Relaxed structures: RbNaHgF6

In RbNaHgF6, every Hg atom was replaced by Zn or Cd. Each began in the structure of RbNaHgF6, and the atoms and the lattice relaxed within its symmetry.

RbNaHgF6 (P312), relaxed in WC (GPAW):
{"group": "P312", "cell": {"a": 5.922, "c": 5.849}, "sites": [["F", "6l", 0.3834, 0.0301, 0.6987], ["Hg", "1f", "2/3", "1/3", 0.5], ["Na", "1d", "1/3", "2/3", 0.5], ["Rb", "1a", 0, 0, 0]]}

RbNaHgF6 (P312), relaxed in optPBE-vdW (VASP):
{"group": "P312", "cell": {"a": 5.952, "c": 5.803}, "sites": [["F", "6l", 0.3836, 0.0228, 0.7059], ["Hg", "1f", "2/3", "1/3", 0.5], ["Na", "1d", "1/3", "2/3", 0.5], ["Rb", "1a", 0, 0, 0]]}

RbNaHgF6 (P312), relaxed in LDA (SIESTA):
{"group": "P312", "cell": {"a": 5.763, "c": 5.458}, "sites": [["F", "6l", 0.3802, 0.0213, 0.7108], ["Hg", "1f", "2/3", "1/3", 0.5], ["Na", "1d", "1/3", "2/3", 0.5], ["Rb", "1a", 0, 0, 0]]}

RbNaZnF6 (P312), relaxed in PBEsol (our DFT code) (doubtful: two programs disagree under PBEsol):
{"group": "P312", "cell": {"a": 5.662, "c": 5.679}, "sites": [["F", "6l", 0.4004, 0.0525, 0.6896], ["Na", "1d", "1/3", "2/3", 0.5], ["Rb", "1a", 0, 0, 0], ["Zn", "1f", "2/3", "1/3", 0.5]]}

RbNaZnF6 (P312), relaxed in WC (GPAW):
{"group": "P312", "cell": {"a": 5.695, "c": 5.714}, "sites": [["F", "6l", 0.4008, 0.053, 0.6891], ["Na", "1d", "1/3", "2/3", 0.5], ["Rb", "1a", 0, 0, 0], ["Zn", "1f", "2/3", "1/3", 0.5]]}

RbNaZnF6 (P312), relaxed in optPBE-vdW (VASP):
{"group": "P312", "cell": {"a": 5.753, "c": 5.616}, "sites": [["F", "6l", 0.4016, 0.0457, 0.6968], ["Na", "1d", "1/3", "2/3", 0.5], ["Rb", "1a", 0, 0, 0], ["Zn", "1f", "2/3", "1/3", 0.5]]}

RbNaZnF6 (P312), relaxed in r2SCAN+SOC (our DFT code):
{"group": "P312", "cell": {"a": 5.618, "c": 5.751}, "sites": [["F", "6l", 0.4003, 0.0518, 0.6869], ["Na", "1d", "1/3", "2/3", 0.5], ["Rb", "1a", 0, 0, 0], ["Zn", "1f", "2/3", "1/3", 0.5]]}

RbNaZnF6 (P312), relaxed in HSE06 (our DFT code):
{"group": "P312", "cell": {"a": 5.691, "c": 5.801}, "sites": [["F", "6l", 0.4027, 0.0526, 0.6864], ["Na", "1d", "1/3", "2/3", 0.5], ["Rb", "1a", 0, 0, 0], ["Zn", "1f", "2/3", "1/3", 0.5]]}

RbNaCdF6 (P312), relaxed in PBEsol (our DFT code) (doubtful: two programs disagree under PBEsol):
{"group": "P312", "cell": {"a": 5.837, "c": 5.811}, "sites": [["Cd", "1f", "2/3", "1/3", 0.5], ["F", "6l", 0.3865, 0.0326, 0.698], ["Na", "1d", "1/3", "2/3", 0.5], ["Rb", "1a", 0, 0, 0]]}

RbNaCdF6 (P312), relaxed in WC (GPAW):
{"group": "P312", "cell": {"a": 5.869, "c": 5.81}, "sites": [["Cd", "1f", "2/3", "1/3", 0.5], ["F", "6l", 0.388, 0.0344, 0.6978], ["Na", "1d", "1/3", "2/3", 0.5], ["Rb", "1a", 0, 0, 0]]}

RbNaCdF6 (P312), relaxed in optPBE-vdW (VASP):
{"group": "P312", "cell": {"a": 5.932, "c": 5.737}, "sites": [["Cd", "1f", "2/3", "1/3", 0.5], ["F", "6l", 0.3877, 0.0245, 0.7068], ["Na", "1d", "1/3", "2/3", 0.5], ["Rb", "1a", 0, 0, 0]]}

RbNaCdF6 (P312), relaxed in r2SCAN+SOC (our DFT code):
{"group": "P312", "cell": {"a": 5.799, "c": 5.872}, "sites": [["Cd", "1f", "2/3", "1/3", 0.5], ["F", "6l", 0.3859, 0.0301, 0.6965], ["Na", "1d", "1/3", "2/3", 0.5], ["Rb", "1a", 0, 0, 0]]}

RbNaCdF6 (P312), relaxed in HSE06 (our DFT code):
{"group": "P312", "cell": {"a": 5.865, "c": 5.914}, "sites": [["Cd", "1f", "2/3", "1/3", 0.5], ["F", "6l", 0.3892, 0.0333, 0.6949], ["Na", "1d", "1/3", "2/3", 0.5], ["Rb", "1a", 0, 0, 0]]}

RbNaCdF6 (P312), relaxed in LDA (SIESTA) (doubtful: it relaxed to a cell whose proportions differ from the given one's by over 8%):
{"group": "P312", "cell": {"a": 5.74, "c": 5.355}, "sites": [["Cd", "1f", "2/3", "1/3", 0.5], ["F", "6l", 0.3855, 0.025, 0.7122], ["Na", "1d", "1/3", "2/3", 0.5], ["Rb", "1a", 0, 0, 0]]}

RbNaZnF6 (P312), held on the lattice of RbNaHgF6, relaxed in r2SCAN (our DFT code) (doubtful: two programs disagree under PBEsol):
{"group": "P312", "cell": {"a": 5.833, "c": 5.912}, "sites": [["F", "6l", 0.407, 0.0581, 0.68], ["Na", "1d", "1/3", "2/3", 0.5], ["Rb", "1a", 0, 0, 0], ["Zn", "1f", "2/3", "1/3", 0.5]]}

RbNaZnF6 (P312), held on the lattice of RbNaHgF6, relaxed in PBEsol (our DFT code) (doubtful: two programs disagree under PBEsol):
{"group": "P312", "cell": {"a": 5.875, "c": 5.851}, "sites": [["F", "6l", 0.4071, 0.0585, 0.6821], ["Na", "1d", "1/3", "2/3", 0.5], ["Rb", "1a", 0, 0, 0], ["Zn", "1f", "2/3", "1/3", 0.5]]}

RbNaZnF6 (P312), held on the lattice of RbNaHgF6, relaxed in WC (GPAW):
{"group": "P312", "cell": {"a": 5.923, "c": 5.845}, "sites": [["F", "6l", 0.4081, 0.0585, 0.683], ["Na", "1d", "1/3", "2/3", 0.5], ["Rb", "1a", 0, 0, 0], ["Zn", "1f", "2/3", "1/3", 0.5]]}

RbNaZnF6 (P312), held on the lattice of RbNaHgF6, relaxed in optPBE-vdW (VASP):
{"group": "P312", "cell": {"a": 5.954, "c": 5.797}, "sites": [["F", "6l", 0.4054, 0.051, 0.6887], ["Na", "1d", "1/3", "2/3", 0.5], ["Rb", "1a", 0, 0, 0], ["Zn", "1f", "2/3", "1/3", 0.5]]}

RbNaZnF6 (P312), held on the lattice of RbNaHgF6, relaxed in r2SCAN+SOC (our DFT code):
{"group": "P312", "cell": {"a": 5.835, "c": 5.904}, "sites": [["F", "6l", 0.407, 0.0582, 0.6802], ["Na", "1d", "1/3", "2/3", 0.5], ["Rb", "1a", 0, 0, 0], ["Zn", "1f", "2/3", "1/3", 0.5]]}

RbNaZnF6 (P312), held on the lattice of RbNaHgF6, relaxed in HSE06 (our DFT code):
{"group": "P312", "cell": {"a": 5.897, "c": 5.941}, "sites": [["F", "6l", 0.4091, 0.0584, 0.6803], ["Na", "1d", "1/3", "2/3", 0.5], ["Rb", "1a", 0, 0, 0], ["Zn", "1f", "2/3", "1/3", 0.5]]}
